Relaxed structures: SrNi2Ga2

Films of SrNi2Ga2 with (100) faces were cut to different thicknesses. Each has the bulk's composition, and bare surfaces. The in-plane lattice was held at the bulk's, and all atoms relaxed.

The (100) surface of SrNi2Ga2 (P4/nmm), 4.2 Å film, relaxed in r2SCAN:
10
Lattice="4.2519 0 0 0 9.7396 0 0 0 15.1043" pbc="T T F"
Sr 0 7.428 5.713
Ga 2.126 3.424 6.638
Ga 0 1.679 7.038
Ni 2.126 0.562 7.156
Ni 0 4.096 7.512
Ni 2.126 5.643 7.592
Ni 0 9.177 7.948
Ga 2.126 8.061 8.066
Ga 0 6.315 8.466
Sr 2.126 2.311 9.391

The (100) surface of SrNi2Ga2 (P4/nmm), 4.2 Å film, relaxed in PBEsol:
10
Lattice="4.2234 0 0 0 9.6554 0 0 0 15.1043" pbc="T T F"
Sr 0 7.328 5.762
Ga 2.112 3.392 6.598
Ga 0 1.665 7.018
Ni 2.112 0.562 7.151
Ni 0 4.071 7.497
Ni 2.112 5.585 7.607
Ni 0 9.093 7.953
Ga 2.112 7.991 8.086
Ga 0 6.263 8.506
Sr 2.112 2.328 9.342

The (100) surface of SrNi2Ga2 (P4/nmm), 6.3 Å film, relaxed in r2SCAN:
15
Lattice="4.2519 0 0 0 9.7396 0 0 0 17.2086" pbc="T T F"
Ga 0 1.148 6.44
Sr 0 7.431 6.39
Ni 0 3.612 6.551
Ga 2.126 4.773 6.571
Ni 2.126 0.177 6.882
Sr 2.126 2.402 8.604
Ga 0 4.865 8.604
Ni 2.126 6.076 8.604
Ga 2.126 8.414 8.604
Ni 0 9.662 8.604
Ni 2.126 0.177 10.327
Ga 2.126 4.773 10.637
Ni 0 3.612 10.657
Ga 0 1.148 10.769
Sr 0 7.431 10.819

The (100) surface of SrNi2Ga2 (P4/nmm), 6.3 Å film, relaxed in PBEsol:
15
Lattice="4.2234 0 0 0 9.6554 0 0 0 17.2086" pbc="T T F"
Ga 0 1.153 6.444
Sr 0 7.371 6.424
Ni 0 3.583 6.559
Ga 2.112 4.721 6.56
Ni 2.112 0.174 6.888
Sr 2.112 2.382 8.604
Ga 0 4.829 8.604
Ni 2.112 6.011 8.604
Ga 2.112 8.328 8.604
Ni 0 9.578 8.604
Ni 2.112 0.174 10.32
Ni 0 3.583 10.65
Ga 2.112 4.721 10.649
Ga 0 1.153 10.764
Sr 0 7.371 10.785

The (100) surface of SrNi2Ga2 (P4/nmm), 8.4 Å film, relaxed in r2SCAN:
20
Lattice="4.2519 0 0 0 9.7396 0 0 0 19.3129" pbc="T T F"
Ga 0 1.217 6.448
Sr 0 7.483 6.391
Ga 2.126 4.798 6.52
Ni 0 3.658 6.558
Ni 2.126 0.226 6.854
Ni 2.126 6.109 8.548
Sr 2.126 2.412 8.643
Ga 0 4.866 8.61
Ni 0 9.722 8.568
Ga 2.126 8.539 8.652
Ni 2.126 0.018 10.745
Ga 0 1.201 10.661
Ga 2.126 4.874 10.703
Sr 0 7.328 10.67
Ni 0 3.631 10.765
Ni 0 9.513 12.459
Ga 0 4.942 12.793
Ni 2.126 6.082 12.755
Sr 2.126 2.257 12.922
Ga 2.126 8.522 12.865

The (100) surface of SrNi2Ga2 (P4/nmm), 8.4 Å film, relaxed in PBEsol:
20
Lattice="4.2234 0 0 0 9.6554 0 0 0 19.3129" pbc="T T F"
Ga 0 1.229 6.447
Sr 0 7.418 6.435
Ga 2.112 4.756 6.515
Ni 0 3.639 6.567
Ni 2.112 0.215 6.865
Ni 0 9.638 8.544
Sr 2.112 2.389 8.639
Ga 0 4.824 8.624
Ni 2.112 6.058 8.551
Ga 2.112 8.464 8.679
Ga 0 1.192 10.634
Ga 2.112 4.832 10.689
Sr 0 7.266 10.674
Ni 2.112 0.018 10.769
Ni 0 3.597 10.762
Ni 0 9.44 12.448
Ni 2.112 6.016 12.746
Ga 0 4.9 12.798
Sr 2.112 2.237 12.878
Ga 2.112 8.426 12.866
